Cd2Sn4Se5S (Cmmm)

Cd2Sn4Se5S was built from CdSn2S3 (Imm2) by rearranging the Cd and Sn atoms into a pattern of space group I4mm, then replacing 83.3% of the S by Se in an ordered pattern.

r2SCAN+rVV10: meta-GGA DFT (VASP), gave the structure
rev-vdW-DF2: plane-wave DFT (VASP), relaxed for itself

Computing times, on virtual CPUs of a shared Intel Xeon server
Method | k-points | One run
r2SCAN+rVV10 (VASP) | 6×6×6 | 4.1 min on 12 CPUs
rev-vdW-DF2 (VASP) | 6×6×6 | 2.3 min on 6 CPUs
HSE06 (VASP) | 6×6×6 | 1.7 h on 16 CPUs
One run is the wall time to compute the 12-atom cell from scratch, at fixed geometry with those k-points, plus any analysis of its bands, orbitals and charges, which differs between methods. HSE06 (VASP) takes its exact exchange from every second k-point along each axis.

The formation energy's elemental references include the S8 molecule. The density of states is a broadened average over interpolated bands, and can be 20% or more from the value at the Fermi level itself.

The crystal is orthorhombic (Cmmm). Its primitive cell in fractional coordinates:
a, b, c = 5.918, 5.919, 9.185 Å; α, β, γ = 71.2°, 90°, 90°
Se 0.0405 0.4507 0.0176
Se 0.5405 0.9505 0.018
Se 0.0405 0.1349 0.6491
Se 0.5405 0.6352 0.6486
Se 0.5405 0.2928 0.3333
S 0.0405 0.7928 0.3333
Sn 0.5405 0.4557 0.0076
Sn 0.0405 0.9485 0.022
Sn 0.5405 0.13 0.659
Sn 0.0405 0.6372 0.6447
Cd 0.0405 0.2928 0.3333
Cd 0.5405 0.7928 0.3333

Formation energy (eV/atom): r2SCAN+rVV10 gives −0.502, rev-vdW-DF2 gives −0.479
Volume per atom (Å³): r2SCAN+rVV10 gives 25.38, rev-vdW-DF2 gives 25.75
Density of states within 0.4 eV of E_F (states/eV per atom): r2SCAN+rVV10 gives 0.09, rev-vdW-DF2 gives 0.13

It has no band gap in r2SCAN+rVV10. It has none in HSE06 either.

Its r2SCAN+rVV10 energy of mixing from CdSn2S3 and CdSn2Se3 in the I4/mmm structure is +3 meV/atom.